Relaxed structures: BiIn2SbTe6

A uniaxial stress strained a sheet of BiIn2SbTe6 along a shortest lattice vector. Positive strain is tensile. The atoms and the rest of the lattice relaxed, so that the only stress is the imposed one.

A sheet of BiIn2SbTe6, -2% uniaxial strain along a shortest lattice vector, relaxed in PBE (VASP):
10
Lattice="0 -7.5253 0 4.25 0 0 0 0 20.2384" pbc="T T F"
Te 0 -5.073 6.436
Te 2.125 -1.264 6.475
In 0 -2.544 8.042
Sb 2.125 -6.309 8.113
Te 2.125 -3.637 9.977
Te 0 -0.113 10.15
Bi 0 -4.996 12.114
In 2.125 -1.214 12.119
Te 0 -2.424 13.72
Te 2.125 -6.29 13.826

A sheet of BiIn2SbTe6, -1% uniaxial strain along a shortest lattice vector, relaxed in PBE (VASP):
10
Lattice="0 -7.5003 0 4.2933 0 0 0 0 20.2384" pbc="T T F"
Te 0 -5.068 6.454
Te 2.147 -1.271 6.483
In 0 -2.537 8.046
Sb 2.147 -6.296 8.123
Te 2.147 -3.623 9.987
Te 0 -0.113 10.141
Bi 0 -4.972 12.105
In 2.147 -1.212 12.115
Te 0 -2.404 13.713
Te 2.147 -6.258 13.808

A sheet of BiIn2SbTe6, +1% uniaxial strain along a shortest lattice vector, relaxed in PBE (VASP):
10
Lattice="0 -7.4396 0 4.3801 0 0 0 0 20.2384" pbc="T T F"
Te 0 -5.02 6.485
Te 2.19 -1.253 6.5
Sb 2.19 -6.235 8.133
In 0 -2.494 8.056
Te 2.19 -3.576 10.029
Te 0 -0.117 10.099
Bi 0 -4.943 12.092
In 2.19 -1.236 12.108
Te 0 -2.388 13.702
Te 2.19 -6.216 13.769

A sheet of BiIn2SbTe6, +2% uniaxial strain along a shortest lattice vector, relaxed in PBE (VASP):
10
Lattice="0 -7.3999 0 4.4234 0 0 0 0 20.2384" pbc="T T F"
Te 0 -4.967 6.503
Te 2.212 -1.216 6.502
Sb 2.212 -6.18 8.143
In 0 -2.45 8.053
Te 2.212 -3.54 10.061
Te 0 -0.126 10.065
Bi 0 -4.938 12.078
In 2.212 -1.268 12.118
Te 2.212 -6.208 13.746
Te 0 -2.406 13.706

A sheet of BiIn2SbTe6, +2% uniaxial strain along a shortest lattice vector, other dimensions held, relaxed in PBE (VASP):
10
Lattice="0 -7.4698 0 4.4234 0 0 0 0 20.2384" pbc="T T F"
Te 0 -5.009 6.517
Te 2.212 -1.225 6.524
Sb 2.212 -6.237 8.147
In 0 -2.478 8.068
Te 2.212 -3.571 10.055
Te 0 -0.127 10.073
Bi 0 -4.987 12.075
In 2.212 -1.276 12.102
Te 2.212 -6.273 13.731
Te 0 -2.43 13.682
